Relaxed structures: P4SeS5

Hydrostatic pressure was applied to P4SeS5. The atoms and the lattice relaxed at each pressure.

P4SeS5 (Cm), at 0.5 GPa, relaxed in PBE+D3(BJ):
{"group": "Cm", "cell": {"a": 12.562, "b": 3.413, "c": 8.734, "beta": 92.84}, "sites": [["P", "2a", 0.1118, 0.5, 0.4255], ["P", "2a", 0.2061, 0, 0.142], ["P", "2a", 0.298, 0.5, 0.8608], ["P", "2a", 0.389, 0, 0.5718], ["S", "2a", 0.0374, 0, 0.2881], ["S", "2a", 0.2371, 0, 0.6729], ["S", "2a", 0.2658, 0.5, 0.3356], ["S", "2a", 0.3641, 0, 0.0284], ["S", "2a", 0.4666, 0.5, 0.7051], ["Se", "2a", 0.1242, 0.5, 0.9698]]}

P4SeS5 (Cm), at 1 GPa, relaxed in PBE+D3(BJ):
{"group": "Cm", "cell": {"a": 12.459, "b": 3.409, "c": 8.667, "beta": 93.26}, "sites": [["P", "2a", 0.1117, 0.5, 0.428], ["P", "2a", 0.2059, 0, 0.1425], ["P", "2a", 0.2984, 0.5, 0.8602], ["P", "2a", 0.3889, 0, 0.5691], ["S", "2a", 0.0367, 0, 0.2885], ["S", "2a", 0.236, 0, 0.6715], ["S", "2a", 0.2669, 0.5, 0.3374], ["S", "2a", 0.3651, 0, 0.0296], ["S", "2a", 0.4671, 0.5, 0.7046], ["Se", "2a", 0.1233, 0.5, 0.9686]]}

P4SeS5 (Cm), at 2 GPa, relaxed in PBE+D3(BJ):
{"group": "Cm", "cell": {"a": 12.284, "b": 3.401, "c": 8.553, "beta": 93.95}, "sites": [["P", "2a", 0.1111, 0.5, 0.4322], ["P", "2a", 0.2057, 0, 0.1431], ["P", "2a", 0.2993, 0.5, 0.8592], ["P", "2a", 0.3888, 0, 0.5643], ["S", "2a", 0.0352, 0, 0.2891], ["S", "2a", 0.2341, 0, 0.6694], ["S", "2a", 0.2689, 0.5, 0.3407], ["S", "2a", 0.3668, 0, 0.0318], ["S", "2a", 0.468, 0.5, 0.7038], ["Se", "2a", 0.1219, 0.5, 0.9664]]}
